Relaxed structures: In4N3P

One point defect at a time was put into In4N3P: P vacancy; In interstitial; P interstitial. The perfect cell has 32 atoms. Its lattice was held, and the atoms relaxed.

In4N3P (P-43m), relaxed in r2SCAN+D4:
{"group": "P-43m", "cell": {"a": 5.212}, "sites": [["In", "4e", 0.2694, 0.2694, 0.7306], ["N", "3c", 0, 0.5, 0.5], ["P", "1a", 0, 0, 0]]}

A neutral P vacancy in In4N3P (P-43m), 32-atom cell, relaxed in r2SCAN:
{"group": "I-43m", "cell": {"a": 10.449}, "sites": [["In", "8c", 0.1223, 0.1223, 0.8777], ["In", "24g", 0.1347, 0.3623, 0.6377], ["N", "24g", 0.0003, 0.2449, 0.2449], ["P", "6b", 0, 0, 0.5]]}

A neutral P vacancy in In4N3P (P-43m), 32-atom cell, relaxed in PBEsol:
{"group": "I-43m", "cell": {"a": 10.418}, "sites": [["In", "8c", 0.122, 0.122, 0.878], ["In", "24g", 0.1347, 0.3622, 0.6378], ["N", "24g", 0.0003, 0.2449, 0.2449], ["P", "6b", 0, 0, 0.5]]}

A neutral P vacancy in In4N3P (P-43m), 32-atom cell, relaxed in r2SCAN+D4:
{"group": "I-43m", "cell": {"a": 10.425}, "sites": [["In", "8c", 0.1219, 0.1219, 0.8781], ["In", "24g", 0.1347, 0.3622, 0.6378], ["N", "24g", 0.0003, 0.2448, 0.2448], ["P", "6b", 0, 0, 0.5]]}

A neutral In interstitial in In4N3P (P-43m), 32-atom cell, relaxed in r2SCAN:
33
Lattice="-5.2243 -5.2243 -5.2243 5.2243 5.2243 -5.2243 5.2243 -5.2243 5.2243" pbc="T T T"
In 1.085 -1.012 -8.262
N -0.246 -2.579 -7.682
N 2.652 0.319 -7.682
N 2.683 -2.61 -5.362
In 3.945 -3.872 -4.12
In 1.409 -1.336 -4.128
In -1.462 -3.832 -3.97
In 3.905 1.535 -3.97
N -0.012 -2.559 -2.954
N 2.632 0.085 -2.954
N 2.688 -5.25 -2.936
N 5.323 -2.615 -2.936
N 0.292 -7.839 -2.514
N 7.912 -0.219 -2.514
In 1.309 -3.933 -2.04
In 4.006 -1.236 -2.04
In -1.358 -6.619 -1.599
In 6.692 1.431 -1.599
In -1.268 -1.566 -1.459
In 1.639 1.341 -1.459
In 3.603 -6.534 -1.421
In 6.607 -3.53 -1.421
P 0.146 -5.086 -0.177
P 5.089 -5.016 -0.154
P 5.159 -0.073 -0.177
N 2.618 -7.825 -0.054
N 7.898 -2.545 -0.054
P 0.332 -0.259 -0.087
In 2.44 -2.367 -0.045
In 1.528 -6.554 1.26
In 6.627 -1.455 1.26
In 4.137 -4.064 1.908
N 2.622 -2.549 2.02

A neutral In interstitial in In4N3P (P-43m), 32-atom cell, relaxed in PBEsol:
33
Lattice="-5.2092 -5.2092 -5.2092 5.2092 5.2092 -5.2092 5.2092 -5.2092 5.2092" pbc="T T T"
In 1.074 -1.001 -8.212
N -0.247 -2.579 -7.645
N 2.652 0.32 -7.645
N 2.679 -2.606 -5.342
In 3.947 -3.874 -4.118
In 1.397 -1.324 -4.131
In -1.46 -3.831 -3.958
In 3.903 1.533 -3.958
N -0.013 -2.547 -2.957
N 2.62 0.086 -2.957
N 2.686 -5.237 -2.937
N 5.31 -2.613 -2.937
N 0.289 -7.816 -2.5
N 7.889 -0.217 -2.5
In 1.319 -3.909 -2.055
In 3.981 -1.246 -2.055
In -1.347 -6.595 -1.583
In 6.668 1.42 -1.583
In -1.259 -1.564 -1.455
In 1.637 1.331 -1.455
In 3.58 -6.517 -1.415
In 6.59 -3.507 -1.415
P 0.164 -5.052 -0.186
P 5.066 -4.993 -0.169
P 5.125 -0.091 -0.186
P 0.351 -0.278 -0.087
N 2.605 -7.806 -0.047
N 7.878 -2.532 -0.047
In 2.421 -2.348 -0.034
In 1.523 -6.525 1.257
In 6.598 -1.45 1.257
In 4.126 -4.054 1.9
N 2.612 -2.54 2.033

A neutral In interstitial in In4N3P (P-43m), 32-atom cell, relaxed in r2SCAN+D4:
33
Lattice="-5.2123 -5.2123 -5.2123 5.2123 5.2123 -5.2123 5.2123 -5.2123 5.2123" pbc="T T T"
In 1.081 -1.008 -8.235
N -0.248 -2.575 -7.66
N 2.648 0.321 -7.66
N 2.677 -2.604 -5.349
In 3.938 -3.865 -4.114
In 1.404 -1.331 -4.124
In -1.458 -3.826 -3.961
In 3.899 1.53 -3.961
N -0.012 -2.552 -2.951
N 2.625 0.085 -2.951
N 2.684 -5.238 -2.932
N 5.311 -2.611 -2.932
N 0.292 -7.821 -2.507
N 7.894 -0.22 -2.507
In 1.313 -3.918 -2.035
In 3.991 -1.24 -2.035
In -1.354 -6.603 -1.593
In 6.676 1.426 -1.593
In -1.262 -1.565 -1.456
In 1.638 1.335 -1.456
In 3.589 -6.519 -1.417
In 6.591 -3.516 -1.417
P 0.147 -5.074 -0.18
P 5.074 -5.002 -0.158
P 5.147 -0.074 -0.18
N 2.61 -7.808 -0.052
N 7.881 -2.537 -0.052
P 0.336 -0.263 -0.086
In 2.431 -2.358 -0.045
In 1.523 -6.537 1.257
In 6.609 -1.45 1.257
In 4.128 -4.055 1.903
N 2.615 -2.542 2.019

A neutral P interstitial in In4N3P (P-43m), 32-atom cell, spin-polarized, relaxed in r2SCAN:
33
Lattice="-5.2243 -5.2243 -5.2243 5.2243 5.2243 -5.2243 5.2243 -5.2243 5.2243" pbc="T T T"
In 1.321 -1.248 -8.777
N -0.077 -2.544 -7.758
N 2.617 0.15 -7.758
In -3.602 -3.809 -6.605
In 1.342 -3.798 -6.64
N 2.596 -2.523 -5.359
N -2.517 -2.531 -5.281
N 2.604 2.59 -5.281
In 3.864 -3.791 -4.039
In 1.322 -1.249 -4.045
In -1.456 -3.795 -3.898
In 3.868 1.529 -3.898
N 2.648 -5.292 -2.933
N 5.365 -2.575 -2.933
N -0.032 -2.528 -2.843
N 2.601 0.105 -2.843
N 0.213 -7.748 -2.414
N 7.821 -0.14 -2.414
In 1.312 -3.942 -1.889
In 4.016 -1.239 -1.889
In 3.752 -6.517 -1.485
In 6.59 -3.679 -1.485
In -1.354 -6.493 -1.416
In -1.342 -1.549 -1.381
P 3.118 -3.045 -0.413
P 0.099 -5.064 -0.07
P 4.835 -4.762 -0.111
P 0.137 -0.064 -0.106
P 5.137 -0.026 -0.07
N 2.738 -2.665 1.119
In 1.552 -6.51 1.269
In 6.583 -1.479 1.269
In 4.061 -3.988 2.156

A neutral P interstitial in In4N3P (P-43m), 32-atom cell, spin-polarized, relaxed in PBEsol:
33
Lattice="-5.2092 -5.2092 -5.2092 5.2092 5.2092 -5.2092 5.2092 -5.2092 5.2092" pbc="T T T"
In 1.322 -1.249 -8.764
N -0.071 -2.536 -7.74
N 2.609 0.144 -7.74
In -3.584 -3.793 -6.579
In 1.332 -3.787 -6.62
N -2.499 -2.518 -5.263
N 2.575 -2.503 -5.346
N 2.591 2.572 -5.263
In 3.845 -3.772 -4.031
In 1.326 -1.253 -4.014
In -1.453 -3.782 -3.881
In 3.855 1.526 -3.881
N 2.641 -5.281 -2.935
N 5.354 -2.568 -2.935
N -0.029 -2.515 -2.832
N 2.588 0.102 -2.832
N 0.217 -7.721 -2.398
N 7.794 -0.144 -2.398
In 1.316 -3.933 -1.894
In 4.006 -1.244 -1.894
In 3.744 -6.5 -1.491
In 6.573 -3.671 -1.491
In -1.349 -6.469 -1.411
In -1.344 -1.552 -1.37
P 3.137 -3.064 -0.404
P 0.104 -5.037 -0.072
P 4.78 -4.707 -0.129
P 0.131 -0.058 -0.111
P 5.11 -0.031 -0.072
N 2.741 -2.668 1.125
In 1.554 -6.484 1.261
In 6.557 -1.481 1.261
In 4.055 -3.982 2.186

A neutral P interstitial in In4N3P (P-43m), 32-atom cell, spin-polarized, relaxed in r2SCAN+D4:
33
Lattice="-5.2123 -5.2123 -5.2123 5.2123 5.2123 -5.2123 5.2123 -5.2123 5.2123" pbc="T T T"
In 1.317 -1.244 -8.755
N -0.078 -2.538 -7.739
N 2.611 0.151 -7.739
In -3.59 -3.801 -6.589
In 1.338 -3.79 -6.627
N -2.51 -2.524 -5.268
N 2.59 -2.517 -5.349
N 2.597 2.583 -5.268
In 3.855 -3.782 -4.033
In 1.318 -1.246 -4.04
In -1.454 -3.786 -3.888
In 3.859 1.526 -3.888
N 2.643 -5.279 -2.929
N 5.352 -2.57 -2.929
N -0.03 -2.52 -2.839
N 2.593 0.103 -2.839
N 0.215 -7.729 -2.406
N 7.802 -0.142 -2.406
In 1.31 -3.931 -1.887
In 4.003 -1.237 -1.887
In 3.742 -6.499 -1.482
In 6.572 -3.67 -1.482
In -1.35 -6.477 -1.414
In -1.339 -1.549 -1.377
P 3.112 -3.039 -0.409
P 0.1 -5.05 -0.071
P 4.826 -4.753 -0.107
P 0.139 -0.066 -0.108
P 5.123 -0.027 -0.071
N 2.732 -2.66 1.123
In 1.549 -6.493 1.266
In 6.566 -1.476 1.266
In 4.055 -3.982 2.157
